Computed properties of Mg2CuAu3Zn10 (Cm)

Mg2CuAu3Zn10 was built from MgPd2Zn5 (Immm) by replacing 75% of the Pd by Au in an ordered pattern, then replacing Pd by Cu.

The geometry is from r2SCAN (our DFT code, 500 eV cutoff) under symmetry constraints. Values from the machine-learned potential PET-OMat-S follow a separate relaxation.

Computing times, on virtual CPUs of a shared AMD EPYC server
Method | k-points | One run
r2SCAN (our DFT code) | 5×5×5 | 3.7 min on 1 CPU
r2SCAN (VASP) | 5×5×5 | not given
r2SCAN (our DFT code, second run) | 5×5×5 | 2 min on 1 CPU
HSE06 (our DFT code) | 5×5×5 | 2.1 min on 8 CPUs
PET-OMat-S | n/a | under 1 s on 1 CPU
One run is the wall time to compute the 16-atom cell from scratch, at fixed geometry with those k-points, plus any analysis of its bands, orbitals and charges, which differs between methods.

The density of states is a broadened average over interpolated bands, and can be 20% or more from the value at the Fermi level itself.

Monoclinic, Cm (No. 8), with a = 10.302 Å, b = 8.515 Å, c = 5.905 Å, β = 106.2°
Mg 2a (0.0049, 0, 0.000), 2a (0.0009, 0, 0.503)
Zn 2a (0.5002, 0, 0.504), 2a (0.4977, 0, 0.996), 4b (0.3637, 0.213, 0.172), 4b (0.3674, 0.216, 0.694), 4b (0.1333, 0.269, 0.815), 4b (0.1298, 0.282, 0.316)
Au 2a (0.2331, 0, 0.370), 2a (0.7669, 0, 0.636), 2a (0.7671, 0, 0.132)
Cu 2a (0.2408, 0, 0.866)

Formation energy (eV/atom): r2SCAN gives −0.167, PET-OMat-S gives −0.183
Volume per atom (Å³): r2SCAN gives 15.54, PET-OMat-S gives 16.27
Density of states within 0.4 eV of E_F (states/eV per atom): r2SCAN gives 0.26

It has no band gap in r2SCAN. It has none in HSE06 either.